Crystal record: Ag14Co2O9 (P-3)

The starting structure is that of Na14Cd2O9 (P-3), with Cd replaced by Co, and Na replaced by Ag.

VASP relaxed the atoms and the lattice in PBE+U, with PBE PAW potentials (O, Co, Ag), a 520 eV cutoff, Gaussian smearing of 0.05 eV, U = 3.32 eV on Co d and 4×4×3 k-points along the computed cell's own vectors. r2SCAN was run once at that geometry, with no U, from the same starting spins. The spins are collinear and spin–orbit coupling is left out, so no moment has an orbital part. An atom's moment is the part within a sphere round it, so the atoms' moments needn't add up to the cell's. In a test, such moments on V to Ni lay typically 0.2 to 0.4 μB from measured ordered moments. In a test, a search of spin orders like the one below ended with antiparallel spins for three in four known antiferromagnets, and with parallel ones for seven in eight ferromagnets.

Computing times, on virtual CPUs of a shared Intel Xeon server
Method | k-points | Work | Runs | Total CPU time
PBE+U (VASP) | 4×4×3 | 1 cell of 25 atoms, relaxed | 13 | 8.5 h
r2SCAN (VASP) | 4×4×3 | 1 cell of 25 atoms, fixed geometry | 1 | 74 min
A total includes any relaxation, mostly from another method's geometry, and further runs for band edges, spin states, other properties or references, whose cells and meshes can differ.

A machine-learned potential finds that the relaxed structure, once disturbed, distorts and gains about 44 meV per atom or more. The atoms moved far, or the cell changed much in shape, as it relaxed. So its bonds may not be those of the starting structure. In a metal, r2SCAN tends to overstate moments. The PBE+U formation energy is against the pure elements, each relaxed by the same method but with no U on Co. It includes the fitted corrections of Wang et al. (2021) that the Materials Project uses: −0.687 eV for each O and −1.638 eV for each Co. In a test on known compounds, such values lay typically 0.05 eV per atom from measured enthalpies, and over 0.18 in one case of ten. It doesn't show whether the crystal is stable against other compounds.

Property | Method and value
Net spin moment of the 25-atom cell | PBE+U gives 6.45 μB, r2SCAN gives 7.44 μB
Formation energy | PBE+U gives −0.335 eV/atom
Volume | PBE+U gives 15.28 Å³ per atom

In PBE+U the state given has parallel spins, and no gap or one of under 0.1 eV. Its spins started with sizes of 4 μB on Co. The crystal was first relaxed from a start with parallel spins, and one other pattern of signs was then tried at that geometry. The first state is the one given. The other had antiparallel spins that cancel, and lay 6 meV per atom of Co above it. So small a difference leaves the true order open. The relaxation kept the symmetry of the atoms and their starting spins. Any distortions of under 0.02 Å were then averaged out. r2SCAN reached another spin state than PBE+U did.

The crystal is trigonal, P-3 (No. 147), with a = 7.326 Å, c = 8.220 Å. These and the sites are of the conventional cell, and the computed one has 25 atoms.

Element | Site | Position | Spin moment in PBE+U (μB) | Spin moment in r2SCAN (μB)
O | 6g | 0.1499, 0.3756, 0.3206 | 0.08 | 0.18
O | 1a | 0, 0, 0 | 0.23 | 0.26
O | 2d | 1/3, 2/3, 0.0109 | 0.02 | 0.08
Co | 2d | 1/3, 2/3, 0.2493 | 2.63 | 2.73
Ag | 6g | 0.4069, 0.0860, 0.1284 | 0.01 | 0.02
Ag | 6g | 0.1148, 0.4271, 0.5936 | 0.00 | 0.01
Ag | 2c | 0, 0, 0.2664 | 0.08 | 0.07